Relaxed structures: KNbO3

Biaxial strain was applied to KNbO3 in the (0001) plane. Positive strain is tensile. The atoms and the rest of the lattice relaxed, so that the only stress is the imposed one.

KNbO3 (R3m), relaxed in LAK (VASP):
{"group": "R3m", "cell": {"a": 5.764, "c": 7.101}, "sites": [["K", "3a", 0, 0, 0.999], ["Nb", "3a", 0, 0, 0.4867], ["O", "9b", 0.0015, 0.5007, 0.0181]]}

KNbO3 (R3m), -2% biaxial strain in the (0001) plane, relaxed in r2SCAN (our DFT code):
{"group": "R3m", "cell": {"a": 5.567, "c": 7.07}, "sites": [["K", "3a", 0, 0, 0.0013], ["Nb", "3a", 0, 0, 0.4903], ["O", "9b", 0.167, 0.3339, 0.3495]]}

KNbO3 (R3m), -2% biaxial strain in the (0001) plane, relaxed in PBEsol (our DFT code):
{"group": "R3m", "cell": {"a": 5.545, "c": 7.045}, "sites": [["K", "3a", 0, 0, 0.0016], ["Nb", "3a", 0, 0, 0.4923], ["O", "9b", 0.1675, 0.3349, 0.3487]]}

KNbO3 (R3m), -2% biaxial strain in the (0001) plane, relaxed in LAK (VASP):
{"group": "R3m", "cell": {"a": 5.649, "c": 7.193}, "sites": [["K", "3a", 0, 0, 0.9995], ["Nb", "3a", 0, 0, 0.4883], ["O", "9b", 0.1674, 0.3349, 0.3508]]}

KNbO3 (R3m), -1% biaxial strain in the (0001) plane, relaxed in r2SCAN (our DFT code):
{"group": "R3m", "cell": {"a": 5.623, "c": 7.025}, "sites": [["K", "3a", 0, 0, 0.001], ["Nb", "3a", 0, 0, 0.4893], ["O", "9b", 0.0007, 0.5004, 0.0166]]}

KNbO3 (R3m), -1% biaxial strain in the (0001) plane, relaxed in PBEsol (our DFT code):
{"group": "R3m", "cell": {"a": 5.601, "c": 6.994}, "sites": [["K", "3a", 0, 0, 0.0013], ["Nb", "3a", 0, 0, 0.4914], ["O", "9b", 0.1669, 0.3337, 0.3491]]}

KNbO3 (R3m), -1% biaxial strain in the (0001) plane, relaxed in LAK (VASP):
{"group": "R3m", "cell": {"a": 5.706, "c": 7.144}, "sites": [["K", "3a", 0, 0, 0.9993], ["Nb", "3a", 0, 0, 0.4876], ["O", "9b", 0.1667, 0.3335, 0.3511]]}

KNbO3 (R3m), +1% biaxial strain in the (0001) plane, relaxed in r2SCAN (our DFT code):
{"group": "R3m", "cell": {"a": 5.737, "c": 6.95}, "sites": [["K", "3a", 0, 0, 0], ["Nb", "3a", 0, 0, 0.513], ["O", "9b", 0.1686, 0.3372, 0.3156]]}

KNbO3 (R3m), +1% biaxial strain in the (0001) plane, relaxed in PBEsol (our DFT code):
{"group": "R3m", "cell": {"a": 5.714, "c": 6.909}, "sites": [["K", "3a", 0, 0, 0.9995], ["Nb", "3a", 0, 0, 0.5109], ["O", "9b", 0.1679, 0.3359, 0.3165]]}

KNbO3 (R3m), +1% biaxial strain in the (0001) plane, relaxed in LAK (VASP):
{"group": "R3m", "cell": {"a": 5.821, "c": 7.062}, "sites": [["K", "3a", 0, 0, 0.0016], ["Nb", "3a", 0, 0, 0.5143], ["O", "9b", 0.1682, 0.3365, 0.3147]]}

KNbO3 (R3m), +2% biaxial strain in the (0001) plane, relaxed in r2SCAN (our DFT code):
{"group": "R3m", "cell": {"a": 5.794, "c": 6.92}, "sites": [["K", "3a", 0, 0, 0.0006], ["Nb", "3a", 0, 0, 0.5143], ["O", "9b", 0.1696, 0.3391, 0.315]]}

KNbO3 (R3m), +2% biaxial strain in the (0001) plane, relaxed in PBEsol (our DFT code):
{"group": "R3m", "cell": {"a": 5.771, "c": 6.875}, "sites": [["K", "3a", 0, 0, 0.0001], ["Nb", "3a", 0, 0, 0.5121], ["O", "9b", 0.1689, 0.3377, 0.3159]]}

KNbO3 (R3m), +2% biaxial strain in the (0001) plane, relaxed in LAK (VASP):
{"group": "R3m", "cell": {"a": 5.879, "c": 7.029}, "sites": [["K", "3a", 0, 0, 0.0022], ["Nb", "3a", 0, 0, 0.5153], ["O", "9b", 0.1692, 0.3383, 0.3141]]}

KNbO3 (R3m), +2% biaxial strain in the (0001) plane, other dimensions held, relaxed in r2SCAN (our DFT code):
{"group": "R3m", "cell": {"a": 5.794, "c": 6.985}, "sites": [["K", "3a", 0, 0, 0.0012], ["Nb", "3a", 0, 0, 0.5153], ["O", "9b", 0.1698, 0.3395, 0.3145]]}

KNbO3 (R3m), +2% biaxial strain in the (0001) plane, other dimensions held, relaxed in PBEsol (our DFT code):
{"group": "R3m", "cell": {"a": 5.771, "c": 6.949}, "sites": [["K", "3a", 0, 0, 0.0009], ["Nb", "3a", 0, 0, 0.5132], ["O", "9b", 0.1691, 0.3383, 0.3153]]}

KNbO3 (R3m), +2% biaxial strain in the (0001) plane, other dimensions held, relaxed in LAK (VASP):
{"group": "R3m", "cell": {"a": 5.879, "c": 7.101}, "sites": [["K", "3a", 0, 0, 0.0032], ["Nb", "3a", 0, 0, 0.5162], ["O", "9b", 0.1694, 0.3388, 0.3135]]}
